Computed properties of MnIr2Au (Pmm2)

This crystal was derived from MnCo2Au (Pmm2; itself made from NiFe by substitution) by replacing Co by Ir.

Method
The geometry is from PBE (VASP, 500 eV cutoff) under symmetry constraints. Single-point runs followed with r2SCAN (VASP) and all-electron LDA (VWN) (FLEUR).

Computing times, on virtual CPUs of a shared server
Method | k-points | One run
PBE (VASP) | 13×12×7 | not given
LDA (VWN) (FLEUR) | 13×12×7 | 11 min on 6 CPUs
r2SCAN (VASP) | 13×12×7 | not given
One run is the wall time to compute the 4-atom cell from scratch, at fixed geometry with those k-points, plus any analysis of its bands, orbitals and charges, which differs between methods.

The cell's proportions changed by 35% as it relaxed. The density of states is a broadened average over interpolated bands, and can be 20% or more from the value at the Fermi level itself. The formation energy's elemental references include antiferromagnetic fcc Mn. Bulk MnIr2Au was computed with parallel spins. At its relaxed geometry under PBE, the lower of two antiparallel starts ends about 70 meV per magnetic atom lower, so the moment, gap and stability given are not the ground state's.

Structure
data_MnIr2Au
_symmetry_space_group_name_H-M 'Pmm2'
_symmetry_Int_Tables_number 25
_cell_length_a 2.815
_cell_length_b 3.864
_cell_length_c 5.577
_cell_angle_alpha 90
_cell_angle_beta 90
_cell_angle_gamma 90
loop_
_atom_site_label
_atom_site_fract_x
_atom_site_fract_y
_atom_site_fract_z
Mn1 0 0 0.9878
Ir1 0 0 0.5251
Ir2 0.5 0.5 0.7435
Au1 0.5 0.5 0.2435

Properties
Property | PBE | r2SCAN | LDA (VWN)
Formation energy (eV/atom) | 0.070 | n/a | n/a
Spin moment per atom (μB) | 0.78 | 0.81 | 0.77
Volume per atom (Å³) | 15.16 | n/a | n/a
Density of states at E_F (states/eV per atom) | 0.95 | 0.83 | 1.03

It has no band gap in PBE, and the states at the Fermi level are mainly Ir d. The machine-learned potential SevenNet-0 has no result, as it relaxes the parent to another structure.

Stability
In PBE it is unstable against its elements.